Computed properties of Ti2NbRhAl4 (Pmmm)

Ti2NbRhAl4 was modelled from Ti2NbRuAl4 (Pmmm; itself made from Ti3Al5 by substitution) by replacing Ru by Rh.

Method
r2SCAN: meta-GGA DFT (VASP), gave the structure
HSE06: hybrid DFT (VASP), at the r2SCAN geometry
PBEsol: plane-wave DFT (VASP), relaxed for itself
SevenNet-0: machine-learned potential, relaxed for itself

Computing times, on virtual CPUs of a shared Intel Xeon server
Method | k-points | One run
r2SCAN (VASP) | 9×9×5 | not given
r2SCAN (GPAW) | 9×9×5 | 2.4 min on 8 CPUs
PBEsol (VASP) | 9×9×5 | not given
LAK (VASP) | 9×9×5 | not given
TM (VASP) | 9×9×5 | not given
HSE06 (VASP) | 8×8×4 | not given
SevenNet-0 | n/a | under 1 s on 1 CPU
One run is the wall time to compute the 8-atom cell from scratch, at fixed geometry with those k-points, plus any analysis of its bands, orbitals and charges, which differs between methods. HSE06 (VASP) takes its exact exchange from every second k-point along each axis.

HSE06 tends to make a metal's bands too wide and its moments too large, so a GGA is often nearer to measurement. The density of states is a broadened average over interpolated bands, and can be 20% or more from the value at the Fermi level itself.

Structure
The crystal is orthorhombic (Pmmm). Its primitive cell in POSCAR format:
Ti2NbRhAl4
1.0
3.8528 0 0
0 4.0234 0
0 0 7.991
Al Ti Nb Rh
4 2 1 1
Direct
0 0 0
0.5 0.5 0.5
0.5 0 0.2664
0.5 0 0.7336
0 0.5 0.2573
0 0.5 0.7427
0.5 0.5 0
0 0 0.5

Stability
At 0 K, PBEsol finds it unstable, with imaginary vibration in a supercell of 16 atoms (down to 87i cm⁻¹).

Properties
Property | r2SCAN | HSE06 | PBEsol | SevenNet-0
Formation energy (eV/atom) | −0.566 | n/a | −0.515 | −0.610
Volume per atom (Å³) | 15.48 | n/a | 15.27 | 15.78
Bulk modulus (GPa) | n/a | n/a | 146 | 151
Density of states at E_F (states/eV per atom) | 0.65 | 0.46 | 0.68 | n/a
Shear modulus (GPa) | n/a | n/a | 64 | 28
Debye temperature from elasticity (K) | n/a | n/a | 460 | 313
Highest phonon at Γ (cm⁻¹) | n/a | n/a | 366 | 295

It has no band gap in r2SCAN. It has none in HSE06 either. The hybrid HSE12 in the program VASP has no result, as it failed a test of convergence.